Relaxed structures: ScPt

In ScPt, every Sc atom was replaced by Zr or Hf. Each began in the structure of ScPt, and the atoms and the lattice relaxed within its symmetry.

ZrPt (Pm-3m), unstable to distortion according to a learned potential, relaxed in PBEsol:
{"group": "Pm-3m", "cell": {"a": 3.314}, "sites": [["Pt", "1a", 0, 0, 0], ["Zr", "1b", 0.5, 0.5, 0.5]]}

HfPt (Pm-3m), unstable to distortion according to a learned potential, relaxed in PBEsol:
{"group": "Pm-3m", "cell": {"a": 3.295}, "sites": [["Hf", "1b", 0.5, 0.5, 0.5], ["Pt", "1a", 0, 0, 0]]}
